Relaxed structures: ScNbSiGe

Films of ScNbSiGe with (010) faces were cut to different thicknesses. Each has the bulk's composition, and bare surfaces. Indices refer to the conventional cell of the ordered crystal (Pmc21). The in-plane lattice was held at the bulk's, and all atoms relaxed.

The (010) surface of ScNbSiGe (Pmc21), 5.2 Å film, relaxed in PBEsol (GPAW):
8
Lattice="6.7869 0 0 0 3.7642 0 0 0 17.1084" pbc="T T F"
Ge 0.316 1.882 6.361
Nb 2.137 0 6.942
Sc 4.553 1.882 7.828
Si 6.567 0 7.932
Si 3.174 0 9.176
Sc 1.16 1.882 9.28
Nb 5.53 0 10.167
Ge 3.71 1.882 10.748

The (010) surface of ScNbSiGe (Pmc21), 10.4 Å film, relaxed in PBEsol (GPAW):
16
Lattice="6.7869 0 0 0 3.7642 0 0 0 22.2872" pbc="T T F"
Ge 0.281 1.882 6.382
Nb 2.162 0 6.844
Sc 4.499 1.882 7.8
Si 6.508 0 7.96
Si 3.115 0 9.144
Sc 1.22 1.882 9.153
Nb 5.622 0 10.454
Ge 3.74 1.882 10.638
Ge 0.347 1.882 11.65
Nb 2.228 0 11.834
Si 6.508 0 13.143
Sc 4.614 1.882 13.135
Si 3.115 0 14.327
Sc 1.106 1.882 14.487
Nb 5.555 0 15.443
Ge 3.675 1.882 15.905

The (010) surface of ScNbSiGe (Pmc21), 15.5 Å film, relaxed in PBEsol (GPAW):
24
Lattice="6.7869 0 0 0 3.7642 0 0 0 27.466" pbc="T T F"
Ge 0.257 1.882 6.38
Nb 2.136 0 6.837
Sc 4.487 1.882 7.804
Si 6.488 0 7.963
Si 3.1 0 9.126
Sc 1.205 1.882 9.145
Nb 5.614 0 10.473
Ge 3.729 1.882 10.609
Ge 0.34 1.882 11.655
Nb 2.231 0 11.815
Sc 4.616 1.882 13.102
Si 6.517 0 13.183
Si 3.124 0 14.283
Sc 1.223 1.882 14.364
Nb 5.624 0 15.651
Ge 3.734 1.882 15.811
Ge 0.336 1.882 16.857
Nb 2.22 0 16.993
Si 6.494 0 18.34
Sc 4.598 1.882 18.321
Si 3.095 0 19.503
Sc 1.094 1.882 19.662
Nb 5.53 0 20.629
Ge 3.65 1.882 21.086
